Relaxed structures: Sc3CoAl3Sn2

One point defect at a time was put into Sc3CoAl3Sn2: Al vacancy; Sn-on-Sc antisite; C interstitial. The perfect cell has 27 atoms. Its lattice was held, and the atoms relaxed.

Sc3CoAl3Sn2 (P31m), relaxed in r2SCAN+rVV10:
{"group": "P31m", "cell": {"a": 6.941, "c": 4.054}, "sites": [["Al", "3c", 0, 0.2212, 0.4999], ["Co", "1a", 0, 0, 0.0001], ["Sc", "3c", 0, 0.621, 0], ["Sn", "2b", "1/3", "2/3", 0.5001]]}

A neutral Al vacancy in Sc3CoAl3Sn2 (P31m), 27-atom cell, relaxed in r2SCAN:
26
Lattice="-3.4793 -6.0263 4.0652 6.9585 0 4.0652 -3.4793 6.0263 4.0652" pbc="T T T"
Al -0.784 -1.193 2.042
Al 1.425 0.082 2.042
Sc -2.209 -3.789 4.064
Sc 1.293 -2.24 4.082
Co 0.042 -0.072 4.143
Sc -2.625 0.007 4.108
Sc 4.386 0.019 4.064
Sc 1.307 2.276 4.108
Sc -2.162 3.745 4.059
Sn -0.016 -4.027 6.095
Sn -3.49 -2.103 6.099
Sn 3.496 -2 6.095
Al -0.791 -1.328 6.126
Al 1.546 0.021 6.126
Al -0.777 1.346 6.089
Sn 3.566 1.971 6.099
Sn -3.5 2.064 6.106
Sn -0.038 4.063 6.106
Sc 1.326 -2.296 8.118
Sc -2.667 0.002 8.097
Co -0.005 0.009 8.127
Sc 1.332 2.311 8.097
Al -0.771 -1.379 10.125
Al 1.579 -0.022 10.125
Al -0.751 1.301 10.156
Co 0.061 -0.106 12.109

A neutral Al vacancy in Sc3CoAl3Sn2 (P31m), 27-atom cell, relaxed in PBEsol:
26
Lattice="-3.4606 -5.9939 4.0246 6.9212 0 4.0246 -3.4606 5.9939 4.0246" pbc="T T T"
Al -0.793 -1.185 2.022
Al 1.423 0.094 2.022
Sc -2.186 -3.751 4.013
Sc 1.288 -2.231 4.041
Sc 4.341 0.017 4.013
Sc -2.15 3.725 4.029
Co 0.036 -0.062 4.101
Sc -2.633 -0.006 4.081
Sc 1.322 2.278 4.081
Sn -0.015 -4.004 6.029
Sn -3.484 -2.129 6.045
Sn 3.474 -1.989 6.029
Al -0.778 1.348 6.035
Sn 3.586 1.952 6.045
Sn -3.481 2.057 6.045
Sn -0.041 4.043 6.045
Al -0.799 -1.331 6.067
Al 1.552 0.027 6.067
Sc 1.324 -2.293 8.028
Sc -2.672 -0.003 8.013
Co -0.003 0.006 8.045
Sc 1.339 2.312 8.013
Al -0.771 -1.384 10.02
Al 1.584 -0.025 10.02
Al -0.752 1.303 10.045
Co 0.057 -0.099 11.989

A neutral Al vacancy in Sc3CoAl3Sn2 (P31m), 27-atom cell, relaxed in r2SCAN+rVV10:
26
Lattice="-3.4705 -6.011 4.0535 6.9409 0 4.0535 -3.4705 6.011 4.0535" pbc="T T T"
Al -0.784 -1.194 2.036
Al 1.426 0.082 2.036
Sc -2.153 3.728 4.05
Sc -2.199 -3.771 4.052
Sc 1.294 -2.241 4.07
Co 0.04 -0.069 4.129
Sc -2.627 0.005 4.097
Sc 4.366 0.019 4.052
Sc 1.309 2.278 4.097
Sn -0.015 -4.016 6.077
Sn -3.484 -2.105 6.083
Sn 3.486 -1.995 6.077
Al -0.793 -1.327 6.107
Al 1.546 0.024 6.107
Al -0.776 1.345 6.072
Sn 3.565 1.965 6.083
Sn -3.492 2.059 6.089
Sn -0.037 4.053 6.089
Sc 1.325 -2.295 8.094
Sc -2.67 0 8.074
Co -0.005 0.009 8.103
Sc 1.334 2.312 8.074
Al -0.771 -1.377 10.096
Al 1.578 -0.021 10.096
Al -0.751 1.301 10.126
Co 0.06 -0.105 12.076

A neutral Sn-on-Sc antisite in Sc3CoAl3Sn2 (P31m), 27-atom cell, relaxed in r2SCAN:
27
Lattice="-3.4793 -6.0263 4.0652 6.9585 0 4.0652 -3.4793 6.0263 4.0652" pbc="T T T"
Al -0.757 -1.338 2.01
Al 1.537 -0.014 2.01
Al -0.758 1.313 2.067
Sc 1.31 -2.269 4.025
Sc -2.221 -3.731 4.065
Sc -2.618 -0.009 4.052
Co 0.009 -0.016 4.07
Sc 4.341 0.058 4.065
Sc 1.317 2.262 4.052
Sc -2.153 3.728 4.106
Sn -0.024 -4.037 6.044
Sn 3.509 -1.997 6.044
Sn -3.459 -1.999 6.138
Al -0.783 -1.33 6.071
Al 1.543 0.013 6.071
Al -0.763 1.322 6.093
Sn -3.481 2.001 6.109
Sn 3.461 1.996 6.138
Sn 0.007 4.016 6.109
Co 3.479 -6.025 8.129
Sn 1.284 -2.223 8.131
Sc -2.612 -0.007 8.139
Co 0.002 -0.003 8.129
Sc 1.312 2.258 8.139
Al -0.758 1.312 10.135
Al -0.788 -1.326 10.216
Al 1.543 0.019 10.216

A neutral Sn-on-Sc antisite in Sc3CoAl3Sn2 (P31m), 27-atom cell, relaxed in PBEsol:
27
Lattice="-3.4606 -5.9939 4.0246 6.9212 0 4.0246 -3.4606 5.9939 4.0246" pbc="T T T"
Al -0.758 -1.335 1.991
Al 1.535 -0.012 1.991
Al -0.761 1.317 2.049
Sc -2.208 -3.695 4.023
Sc 1.307 -2.263 3.985
Sc -2.621 -0.012 4.015
Co 0.007 -0.013 4.028
Sc 4.304 0.065 4.023
Sc 1.321 2.264 4.015
Sc -2.135 3.698 4.069
Sn -0.027 -4.016 5.971
Sn 3.491 -1.985 5.971
Al -0.783 -1.33 6.004
Al 1.543 0.013 6.004
Al -0.764 1.323 6.034
Sn -3.442 -1.988 6.085
Sn -3.464 1.991 6.052
Sn 3.443 1.987 6.085
Sn 0.008 3.995 6.052
Sn 1.297 -2.246 8.044
Co 0.01 -0.016 8.047
Co 3.457 -5.987 8.05
Sc -2.604 -0.01 8.058
Sc 1.31 2.25 8.058
Al -0.76 1.316 10.029
Al -0.787 -1.325 10.119
Al 1.542 0.019 10.119

A neutral Sn-on-Sc antisite in Sc3CoAl3Sn2 (P31m), 27-atom cell, relaxed in r2SCAN+rVV10:
27
Lattice="-3.4705 -6.011 4.0535 6.9409 0 4.0535 -3.4705 6.011 4.0535" pbc="T T T"
Al -0.757 -1.336 2.004
Al 1.535 -0.012 2.004
Al -0.758 1.312 2.06
Sc 1.31 -2.269 4.015
Sc -2.617 -0.009 4.041
Sc 1.317 2.262 4.041
Sc -2.212 -3.716 4.053
Co 0.009 -0.016 4.058
Sc 4.324 0.058 4.053
Sc -2.144 3.713 4.095
Sn -0.024 -4.026 6.026
Sn 3.499 -1.992 6.026
Sn -3.451 -1.995 6.121
Al -0.782 -1.329 6.054
Al 1.542 0.013 6.054
Al -0.762 1.32 6.077
Sn -3.473 1.996 6.092
Sn 3.453 1.991 6.121
Sn 0.008 4.006 6.092
Sn 1.284 -2.224 8.105
Sc -2.611 -0.007 8.116
Co 0.002 -0.004 8.106
Sc 1.312 2.258 8.116
Al -0.757 1.312 10.106
Al -0.786 -1.325 10.187
Al 1.541 0.018 10.187
Co 0 0 12.159

A neutral C interstitial in Sc3CoAl3Sn2 (P31m), 27-atom cell, relaxed in r2SCAN:
28
Lattice="-3.4793 -6.0263 4.0652 6.9585 0 4.0652 -3.4793 6.0263 4.0652" pbc="T T T"
Al -0.792 -1.316 2.023
Al 1.594 0.012 1.994
Al -0.792 1.339 2.023
Sc 1.457 -2.196 4.028
C 1.856 0.012 4.043
Sc 1.457 2.219 4.028
Co -3.44 -6.015 4.096
Sc -2.15 -3.742 4.105
Sc -2.714 0.012 4.075
Co -0.08 0.012 4.063
Sc 4.083 0.012 4.052
Sc -2.15 3.765 4.105
Sn 0.075 -3.949 6.021
Sn 0.075 3.972 6.021
Sn 3.516 -2.053 6.144
Sn -3.479 -2.009 6.129
Al -0.785 -1.318 6.069
Al 1.586 0.012 6.104
Al -0.785 1.341 6.069
Sn -3.479 2.033 6.129
Sn 3.516 2.076 6.144
Sc 1.321 -2.261 8.124
Sc -2.575 0.012 8.136
Co 0.021 0.012 8.116
Sc 1.321 2.285 8.124
Al -0.751 -1.301 10.214
Al 1.558 0.012 10.179
Al -0.751 1.324 10.214

A neutral C interstitial in Sc3CoAl3Sn2 (P31m), 27-atom cell, relaxed in PBEsol:
28
Lattice="-3.4606 -5.9939 4.0246 6.9212 0 4.0246 -3.4606 5.9939 4.0246" pbc="T T T"
Co 0.034 0.012 0.033
Al 1.603 0.012 1.947
Al -0.79 -1.316 2.004
Al -0.79 1.339 2.004
Sc 1.453 -2.192 3.987
Sc -2.712 0.012 4.038
Co -0.07 0.012 4.022
C 1.846 0.012 4.002
Sc 4.065 0.012 4.01
Sc 1.453 2.216 3.987
Sc -2.135 -3.705 4.06
Sc -2.135 3.728 4.06
Sn 0.073 -3.931 5.96
Al -0.786 -1.32 6.009
Al -0.786 1.343 6.009
Sn 0.073 3.954 5.96
Sn -3.462 -2.001 6.071
Sn 3.492 -2.034 6.08
Al 1.587 0.012 6.07
Sn -3.462 2.024 6.071
Sn 3.492 2.057 6.08
Sc 1.317 -2.266 8.047
Co 0.019 0.012 8.034
Sc 1.317 2.289 8.047
Sc -2.574 0.012 8.052
Al -0.75 -1.302 10.109
Al 1.557 0.012 10.08
Al -0.75 1.326 10.109

A neutral C interstitial in Sc3CoAl3Sn2 (P31m), 27-atom cell, relaxed in r2SCAN+rVV10:
28
Lattice="-3.4705 -6.011 4.0535 6.9409 0 4.0535 -3.4705 6.011 4.0535" pbc="T T T"
Co 0.036 0.012 0.033
Al -0.79 -1.316 2.018
Al 1.593 0.012 1.982
Al -0.79 1.339 2.018
Sc 1.455 -2.196 4.017
C 1.851 0.012 4.031
Sc 4.08 0.012 4.04
Sc 1.455 2.219 4.017
Sc -2.142 -3.724 4.092
Sc -2.714 0.012 4.065
Co -0.08 0.012 4.051
Sc -2.142 3.748 4.092
Sn 0.074 -3.94 6.004
Sn 0.074 3.964 6.004
Sn -3.471 -2.005 6.112
Sn 3.506 -2.045 6.125
Al -0.784 -1.318 6.052
Al 1.583 0.012 6.093
Al -0.784 1.341 6.052
Sn -3.471 2.028 6.112
Sn 3.506 2.068 6.125
Sc 1.319 -2.263 8.102
Sc -2.576 0.012 8.111
Co 0.021 0.012 8.093
Sc 1.319 2.286 8.102
Al -0.749 -1.301 10.183
Al 1.556 0.012 10.152
Al -0.749 1.324 10.183
